Relaxed structures: LaAg5

In LaAg5, one Ag atom in 30 (6-fold site) was replaced by Mg, Cu or Pt. All runs used one cell of 36 atoms, in which the atoms and the lattice relaxed.

LaAg5 (P6/mmm), relaxed in r2SCAN:
{"group": "P6/mmm", "cell": {"a": 5.602, "c": 4.69}, "sites": [["Ag", "2c", "1/3", "2/3", 0], ["Ag", "3g", 0, 0.5, 0.5], ["La", "1a", 0, 0, 0]]}

LaAg5 (P6/mmm), relaxed in HSE06:
{"group": "P6/mmm", "cell": {"a": 5.637, "c": 4.741}, "sites": [["Ag", "2c", "1/3", "2/3", 0], ["Ag", "3g", 0, 0.5, 0.5], ["La", "1a", 0, 0, 0]]}

Mg substituting for Ag (6-fold site) in LaAg5 (P6/mmm), 1 in 30, relaxed in r2SCAN:
{"group": "P-62m", "cell": {"a": 9.733, "c": 9.354}, "sites": [["Ag", "1b", 0, 0, 0.5], ["Ag", "2c", "1/3", "2/3", 0], ["Ag", "2d", "1/3", "2/3", 0.5], ["Ag", "3f", 0, 0.3238, 0], ["Ag", "3g", 0, 0.3352, 0.5], ["Ag", "6i", 0, 0.166, 0.2507], ["Ag", "12l", 0.167, 0.4991, 0.2493], ["La", "3f", 0, 0.6543, 0], ["La", "3g", 0, 0.6675, 0.5], ["Mg", "1a", 0, 0, 0]]}

Mg substituting for Ag (6-fold site) in LaAg5 (P6/mmm), 1 in 30, relaxed in PBEsol:
{"group": "P-62m", "cell": {"a": 9.616, "c": 9.236}, "sites": [["Ag", "1b", 0, 0, 0.5], ["Ag", "2c", "1/3", "2/3", 0], ["Ag", "2d", "1/3", "2/3", 0.5], ["Ag", "3f", 0, 0.6761, 0], ["Ag", "3g", 0, 0.664, 0.5], ["Ag", "6i", 0, 0.834, 0.2512], ["Ag", "12l", 0.1671, 0.668, 0.2492], ["La", "3f", 0, 0.3469, 0], ["La", "3g", 0, 0.3321, 0.5], ["Mg", "1a", 0, 0, 0]]}

Mg substituting for Ag (6-fold site) in LaAg5 (P6/mmm), 1 in 30, relaxed in HSE06:
{"group": "P-62m", "cell": {"a": 9.791, "c": 9.463}, "sites": [["Ag", "1b", 0, 0, 0.5], ["Ag", "2c", "1/3", "2/3", 0], ["Ag", "2d", "1/3", "2/3", 0.5], ["Ag", "3f", 0, 0.324, 0], ["Ag", "3g", 0, 0.3355, 0.5], ["Ag", "6i", 0, 0.1659, 0.2508], ["Ag", "12l", 0.1673, 0.4988, 0.2492], ["La", "3f", 0, 0.6539, 0], ["La", "3g", 0, 0.6677, 0.5], ["Mg", "1a", 0, 0, 0]]}

Cu substituting for Ag (6-fold site) in LaAg5 (P6/mmm), 1 in 30, relaxed in r2SCAN:
{"group": "P-62m", "cell": {"a": 9.688, "c": 9.329}, "sites": [["Ag", "1b", 0, 0, 0.5], ["Ag", "2c", "1/3", "2/3", 0], ["Ag", "2d", "1/3", "2/3", 0.5], ["Ag", "3f", 0, 0.343, 0], ["Ag", "3g", 0, 0.3258, 0.5], ["Ag", "6i", 0, 0.1649, 0.2409], ["Ag", "12l", 0.167, 0.499, 0.2515], ["Cu", "1a", 0, 0, 0], ["La", "3f", 0, 0.6777, 0], ["La", "3g", 0, 0.6639, 0.5]]}

Cu substituting for Ag (6-fold site) in LaAg5 (P6/mmm), 1 in 30, relaxed in PBEsol:
{"group": "P-62m", "cell": {"a": 9.574, "c": 9.209}, "sites": [["Ag", "1b", 0, 0, 0.5], ["Ag", "2c", "1/3", "2/3", 0], ["Ag", "2d", "1/3", "2/3", 0.5], ["Ag", "3f", 0, 0.3423, 0], ["Ag", "3g", 0, 0.3259, 0.5], ["Ag", "6i", 0, 0.1649, 0.2413], ["Ag", "12l", 0.167, 0.499, 0.2515], ["Cu", "1a", 0, 0, 0], ["La", "3f", 0, 0.6766, 0], ["La", "3g", 0, 0.6638, 0.5]]}

Cu substituting for Ag (6-fold site) in LaAg5 (P6/mmm), 1 in 30, relaxed in HSE06:
{"group": "P-62m", "cell": {"a": 9.748, "c": 9.439}, "sites": [["Ag", "1b", 0, 0, 0.5], ["Ag", "2c", "1/3", "2/3", 0], ["Ag", "2d", "1/3", "2/3", 0.5], ["Ag", "3f", 0, 0.3406, 0], ["Ag", "3g", 0, 0.3273, 0.5], ["Ag", "6i", 0, 0.165, 0.2421], ["Ag", "12l", 0.1669, 0.4992, 0.2512], ["Cu", "1a", 0, 0, 0], ["La", "3f", 0, 0.6756, 0], ["La", "3g", 0, 0.6643, 0.5]]}

Pt substituting for Ag (6-fold site) in LaAg5 (P6/mmm), 1 in 30, relaxed in r2SCAN:
{"group": "P-62m", "cell": {"a": 9.679, "c": 9.388}, "sites": [["Ag", "1b", 0, 0, 0.5], ["Ag", "2c", "1/3", "2/3", 0], ["Ag", "2d", "1/3", "2/3", 0.5], ["Ag", "3f", 0, 0.3529, 0], ["Ag", "3g", 0, 0.3276, 0.5], ["Ag", "6i", 0, 0.1671, 0.2468], ["Ag", "12l", 0.167, 0.5002, 0.2519], ["La", "3f", 0, 0.6892, 0], ["La", "3g", 0, 0.6643, 0.5], ["Pt", "1a", 0, 0, 0]]}

Pt substituting for Ag (6-fold site) in LaAg5 (P6/mmm), 1 in 30, relaxed in PBEsol:
{"group": "P-62m", "cell": {"a": 9.57, "c": 9.254}, "sites": [["Ag", "1b", 0, 0, 0.5], ["Ag", "2c", "1/3", "2/3", 0], ["Ag", "2d", "1/3", "2/3", 0.5], ["Ag", "3f", 0, 0.3492, 0], ["Ag", "3g", 0, 0.3279, 0.5], ["Ag", "6i", 0, 0.167, 0.2468], ["Ag", "12l", 0.1668, 0.5003, 0.2516], ["La", "3f", 0, 0.6862, 0], ["La", "3g", 0, 0.6644, 0.5], ["Pt", "1a", 0, 0, 0]]}

Pt substituting for Ag (6-fold site) in LaAg5 (P6/mmm), 1 in 30, relaxed in HSE06:
{"group": "P-62m", "cell": {"a": 9.737, "c": 9.488}, "sites": [["Ag", "1b", 0, 0, 0.5], ["Ag", "2c", "1/3", "2/3", 0], ["Ag", "2d", "1/3", "2/3", 0.5], ["Ag", "3f", 0, 0.3528, 0], ["Ag", "3g", 0, 0.327, 0.5], ["Ag", "6i", 0, 0.1669, 0.2457], ["Ag", "12l", 0.1668, 0.5002, 0.2521], ["La", "3f", 0, 0.6906, 0], ["La", "3g", 0, 0.6641, 0.5], ["Pt", "1a", 0, 0, 0]]}
